LaLu2Cu (P4mm)

This crystal was built from LaY2Cu (P4mm) by replacing Y by Lu.

Structure relaxed by r2SCAN in our DFT code. Relaxed separately: the hybrid HSE06 (our DFT code), PBEsol (VASP) and the machine-learned potential SevenNet-l3i5.

Computing times, on virtual CPUs of a shared Intel Xeon server
Method | k-points | One run
r2SCAN (our DFT code) | 10×10×4 | 84 s on 1 CPU
r2SCAN (GPAW) | 10×10×4 | not given
PBEsol (VASP) | 10×10×4 | not given
r2SCAN+SOC (our DFT code) | 10×10×4 | 3.4 min on 1 CPU
HSE06 (our DFT code) | 8×8×3 | 2.2 min on 2 CPUs
HSE12s (our DFT code) | 8×8×3 | 2.8 min on 2 CPUs
SevenNet-l3i5 | n/a | under 1 s on 1 CPU
One run is the wall time to compute the 4-atom cell from scratch, at fixed geometry with those k-points, plus any analysis of its bands, orbitals and charges, which differs between methods.

The Fermi velocity is from interpolated bands, which at times puts it 10 to 20% too low. HSE06 tends to make a metal's bands too wide and its moments too large, so a GGA is often nearer to measurement. The density of states is a broadened average over interpolated bands, and can be 20% or more from the value at the Fermi level itself.

The crystal is tetragonal, P4mm (No. 99), with a = 3.487 Å, c = 8.772 Å. Its sites are Cu 1b (1/2, 1/2, 0.236); Lu 1a (0, 0, 0.397), 1b (1/2, 1/2, 0.679); La 1a (0, 0, 0.996).

At 0 K, r2SCAN finds no imaginary vibration at the zone centre.

Property | r2SCAN | HSE06 | PBEsol | SevenNet-l3i5
Formation energy (eV/atom) | −0.041 | −0.055 | −0.030 | −0.118
Volume per atom (Å³) | 26.67 | 27.73 | 25.25 | 27.04
Bulk modulus (GPa) | n/a | 46 | n/a | 48
Density of states at E_F (states/eV per atom) | 1.39 | 1.10 | 1.38 | n/a
Shear modulus (GPa) | n/a | n/a | n/a | 17
Debye temperature from elasticity (K) | n/a | n/a | n/a | 157
Highest phonon at Γ (cm⁻¹) | 131 | 126 | 128 | 119
Mean Fermi velocity (10⁵ m/s) | 2.5 | 2.7 | 2.6 | n/a

It has no band gap in r2SCAN. It has none in HSE06 or HSE12s either.